Mg2AgAlSe4 (I-42m)

The starting structure is a calculated one from the Alexandria database (agm004872729).

How was it computed?
The geometry is from PBEsol (VASP, 520 eV cutoff) under symmetry constraints. Values from the hybrid HSE06 (VASP), the machine-learned potential MACE-MPA-0+D3(BJ) and r2SCAN (GPAW) follow a separate relaxation.

Computing times, on virtual CPUs of a shared Intel Xeon server
Method | k-points | One run
PBEsol (VASP) | 6×6×6 | not given
r2SCAN (GPAW) | 6×6×6 | 7.1 min on 4 CPUs
PBE0 (VASP) | 3×3×3 | not given
HSE06 (VASP) | 3×3×3 | not given
MACE-MPA-0+D3(BJ) | n/a | under 1 s on 1 CPU
One run is the wall time to compute the 8-atom cell from scratch, at fixed geometry with those k-points, plus any analysis of its bands, orbitals and charges, which differs between methods. Semilocal runs correct the energies, forces and stresses of PBE0 (VASP) and HSE06 (VASP) for a coarse k-mesh, and a single run's time leaves them out.

The HSE06 k-mesh is coarse, which can put its gap about 0.05 eV off.

Where are the atoms?
The crystal is tetragonal (I-42m). Its primitive cell in POSCAR format:
Mg2AgAlSe4
1.0
-2.9709 2.9709 5.6879
2.9709 -2.9709 5.6879
2.9709 2.9709 -5.6879
Mg Al Se Ag
2 1 4 1
Direct
0.25 0.75 0.5
0.75 0.25 0.5
0.5 0.5 0
0.1454 0.6122 0
0.3878 0.3878 0.5331
0.6122 0.1454 0
0.8546 0.8546 0.4669
0 0 0

Mg has 4 Se at 2.56 Å; Al has 4 Se at 2.40 Å; Ag has 4 Se at 2.63 Å.

What is known of its stability?
At 0 K, PBEsol finds no imaginary vibration at the zone centre.

What does the calculation predict?
Property | PBEsol | HSE06 | MACE-MPA-0+D3(BJ) | r2SCAN
Band gap (eV) | 1.74 | 2.87 | n/a | 2.36
Formation energy (eV/atom) | −0.898 | −1.102 | −0.921 | −1.107
Volume per atom (Å³) | 25.10 | 25.52 | 25.10 | 25.50
Mean static permittivity | 8.1 | n/a | n/a | n/a
Bulk modulus (GPa) | 54 | n/a | 54 | 54
Harmonic-mean electron mass (m_e) | 0.158 | 0.188 | n/a | 0.193
Harmonic-mean hole mass (m_e) | n/a | 1.51 | n/a | 1.62
Long-wavelength refractive index | 2.41 | n/a | n/a | n/a
Shear modulus (GPa) | 16 | n/a | 16 | 18

In PBEsol the gap is direct; the valence edge is mainly Se p and Ag d.